Relaxed structures: Hf2TiGe2

One point defect at a time was put into Hf2TiGe2: Hf vacancy; C interstitial; N interstitial. The perfect cell has 30 atoms. Its lattice was held, and the atoms relaxed.

A neutral Hf vacancy in Hf2TiGe2 (P4/mbm), 30-atom cell, relaxed in r2SCAN (our DFT code):
{"group": "Amm2", "cell": {"a": 11.255, "b": 9.769, "c": 9.769}, "sites": [["Ge", "2b", 0.5, 0, 0.1328], ["Ge", "2b", 0.5, 0, 0.8688], ["Ge", "4c", 0.1566, 0, 0.8566], ["Ge", "4c", 0.1683, 0, 0.13], ["Ge", "4e", 0.5, 0.1332, 0.5013], ["Ge", "8f", 0.1656, 0.1309, 0.5026], ["Hf", "2a", 0, 0, 0.3291], ["Hf", "4c", 0.3329, 0, 0.3308], ["Hf", "4c", 0.3337, 0, 0.6736], ["Hf", "4d", 0, 0.1708, 0.001], ["Hf", "8f", 0.3315, 0.1713, 0.9986], ["Ti", "4e", 0.5, 0.25, 0.7509], ["Ti", "8f", 0.1691, 0.2489, 0.2512]]}

A neutral Hf vacancy in Hf2TiGe2 (P4/mbm), 30-atom cell, relaxed in PBEsol (our DFT code):
{"group": "Amm2", "cell": {"a": 11.174, "b": 9.704, "c": 9.704}, "sites": [["Ge", "2b", 0.5, 0, 0.1329], ["Ge", "2b", 0.5, 0, 0.8689], ["Ge", "4c", 0.1545, 0, 0.8547], ["Ge", "4c", 0.1685, 0, 0.1295], ["Ge", "4e", 0.5, 0.1335, 0.5016], ["Ge", "8f", 0.1652, 0.1307, 0.5036], ["Hf", "2a", 0, 0, 0.3278], ["Hf", "4c", 0.3327, 0, 0.3307], ["Hf", "4c", 0.3337, 0, 0.6739], ["Hf", "4d", 0, 0.1712, 0.0014], ["Hf", "8f", 0.3311, 0.1714, 0.9981], ["Ti", "4e", 0.5, 0.25, 0.2508], ["Ti", "8f", 0.1685, 0.248, 0.2518]]}

A neutral Hf vacancy in Hf2TiGe2 (P4/mbm), 30-atom cell, relaxed in optB88-vdW (CP2K):
{"group": "Amm2", "cell": {"a": 11.351, "b": 9.825, "c": 9.825}, "sites": [["Ge", "2b", 0.5, 0, 0.135], ["Ge", "2b", 0.5, 0, 0.8675], ["Ge", "4c", 0.1532, 0, 0.8521], ["Ge", "4c", 0.169, 0, 0.1312], ["Ge", "4e", 0.5, 0.1351, 0.5018], ["Ge", "8f", 0.1653, 0.1324, 0.5029], ["Hf", "2a", 0, 0, 0.3282], ["Hf", "4c", 0.3329, 0, 0.3318], ["Hf", "4c", 0.3332, 0, 0.6741], ["Hf", "4d", 0, 0.1705, 0.0019], ["Hf", "8f", 0.3313, 0.1711, 0.9981], ["Ti", "4e", 0.5, 0.2499, 0.2509], ["Ti", "8f", 0.1686, 0.2484, 0.2517]]}

A neutral C interstitial in Hf2TiGe2 (P4/mbm), 30-atom cell, relaxed in r2SCAN (our DFT code):
{"group": "P4/m", "cell": {"a": 6.908, "c": 11.255}, "sites": [["C", "1a", 0, 0, 0], ["Ge", "4k", 0.1329, 0.632, 0.5], ["Ge", "8l", 0.1367, 0.6264, 0.1694], ["Hf", "4j", 0.1619, 0.3148, 0], ["Hf", "8l", 0.1711, 0.329, 0.3341], ["Ti", "1b", 0, 0, 0.5], ["Ti", "1d", 0.5, 0.5, 0.5], ["Ti", "2g", 0, 0, 0.18], ["Ti", "2h", 0.5, 0.5, 0.1654]]}

A neutral C interstitial in Hf2TiGe2 (P4/mbm), 30-atom cell, relaxed in PBEsol (our DFT code):
{"group": "P4/m", "cell": {"a": 6.861, "c": 11.174}, "sites": [["C", "1a", 0, 0, 0], ["Ge", "4k", 0.1329, 0.632, 0.5], ["Ge", "8l", 0.1369, 0.6264, 0.1694], ["Hf", "4j", 0.1609, 0.3138, 0], ["Hf", "8l", 0.171, 0.3288, 0.3342], ["Ti", "1b", 0, 0, 0.5], ["Ti", "1d", 0.5, 0.5, 0.5], ["Ti", "2g", 0, 0, 0.1811], ["Ti", "2h", 0.5, 0.5, 0.1651]]}

A neutral C interstitial in Hf2TiGe2 (P4/mbm), 30-atom cell, relaxed in optB88-vdW (CP2K):
{"group": "P4/m", "cell": {"a": 6.947, "c": 11.351}, "sites": [["C", "1a", 0, 0, 0], ["Ge", "4k", 0.1346, 0.6337, 0.5], ["Ge", "8l", 0.1387, 0.6276, 0.1694], ["Hf", "4j", 0.1606, 0.3139, 0], ["Hf", "8l", 0.1705, 0.3292, 0.334], ["Ti", "1b", 0, 0, 0.5], ["Ti", "1d", 0.5, 0.5, 0.5], ["Ti", "2g", 0, 0, 0.1798], ["Ti", "2h", 0.5, 0.5, 0.165]]}

A neutral N interstitial in Hf2TiGe2 (P4/mbm), 30-atom cell, relaxed in r2SCAN (our DFT code):
{"group": "P4/m", "cell": {"a": 6.908, "c": 11.255}, "sites": [["Ge", "4k", 0.1333, 0.6322, 0.5], ["Ge", "8l", 0.1369, 0.6263, 0.1689], ["Hf", "4j", 0.1636, 0.3181, 0], ["Hf", "8l", 0.1703, 0.3287, 0.3337], ["N", "1a", 0, 0, 0], ["Ti", "1b", 0, 0, 0.5], ["Ti", "1d", 0.5, 0.5, 0.5], ["Ti", "2g", 0, 0, 0.1751], ["Ti", "2h", 0.5, 0.5, 0.1625]]}

A neutral N interstitial in Hf2TiGe2 (P4/mbm), 30-atom cell, relaxed in PBEsol (our DFT code):
{"group": "P4/m", "cell": {"a": 6.861, "c": 11.174}, "sites": [["Ge", "4k", 0.1334, 0.6321, 0.5], ["Ge", "8l", 0.1373, 0.6261, 0.169], ["Hf", "4j", 0.1624, 0.3166, 0], ["Hf", "8l", 0.1702, 0.3285, 0.3337], ["N", "1a", 0, 0, 0], ["Ti", "1b", 0, 0, 0.5], ["Ti", "1d", 0.5, 0.5, 0.5], ["Ti", "2g", 0, 0, 0.1761], ["Ti", "2h", 0.5, 0.5, 0.1623]]}

A neutral N interstitial in Hf2TiGe2 (P4/mbm), 30-atom cell, relaxed in optB88-vdW (CP2K):
{"group": "P4/m", "cell": {"a": 6.947, "c": 11.351}, "sites": [["Ge", "4k", 0.135, 0.6338, 0.5], ["Ge", "8l", 0.1389, 0.6276, 0.1689], ["Hf", "4j", 0.1622, 0.317, 0], ["Hf", "8l", 0.1699, 0.3289, 0.3336], ["N", "1a", 0, 0, 0], ["Ti", "1b", 0, 0, 0.5], ["Ti", "1d", 0.5, 0.5, 0.5], ["Ti", "2g", 0, 0, 0.1753], ["Ti", "2h", 0.5, 0.5, 0.1613]]}
